Monoclinic Hf3Nb3CN5 from first principles

This crystal was built from Hf3Zr3CN5 (P2/m; itself made from HfN by substitution) by replacing Zr by Nb.

We optimised the atoms and lattice with plane-wave PBEsol in Quantum ESPRESSO, keeping the symmetry. For comparison we relaxed it with the machine-learned potential PET-MAD-S 1.6.

Computing times, on virtual CPUs of a shared server
Method | k-points | One run
PBEsol (Quantum ESPRESSO) | 6×11×4 | 3.2 min on 8 CPUs
PET-MAD-S 1.6 | n/a | under 1 s on 1 CPU
One run is the wall time to compute the 12-atom cell from scratch, at fixed geometry with those k-points, plus any analysis of its bands, orbitals and charges, which differs between methods.

A machine-learned potential finds that this structure, once disturbed, distorts and gains at least 8 meV per atom. The formation energy's elemental references include diamond-cubic C. The density of states is a broadened average over interpolated bands, and can be 20% or more from the value at the Fermi level itself.

The crystal is monoclinic (P2/m). Its primitive cell in POSCAR format:
Hf3Nb3CN5
1.0
-5.4793 0 -0.0364
0 -3.1479 0
0.0513 0 7.7042
C N Nb Hf
1 5 3 3
Direct
0.5 0.5 0.5
0 0 0.5
0.6584 0 0.837
0.1699 0.5 0.834
0.3416 0 0.163
0.8301 0.5 0.166
0.1752 0.5 0.3251
0.8248 0.5 0.6749
0 0 0
0.6743 0 0.3379
0.3257 0 0.6621
0.5 0.5 0

Property | Method and value
Formation energy (eV/atom) | PBEsol gives −1.479, PET-MAD-S 1.6 gives −1.453
Volume per atom (Å³) | PBEsol gives 11.07, PET-MAD-S 1.6 gives 11.37
Bulk modulus (GPa) | PET-MAD-S 1.6 gives 232
Density of states within 0.4 eV of E_F (states/eV per atom) | PBEsol gives 0.34

It has no band gap in PBEsol.

At 0 K, PET-MAD-S 1.6 finds it unstable, with imaginary vibration at the zone centre (down to 91i cm⁻¹).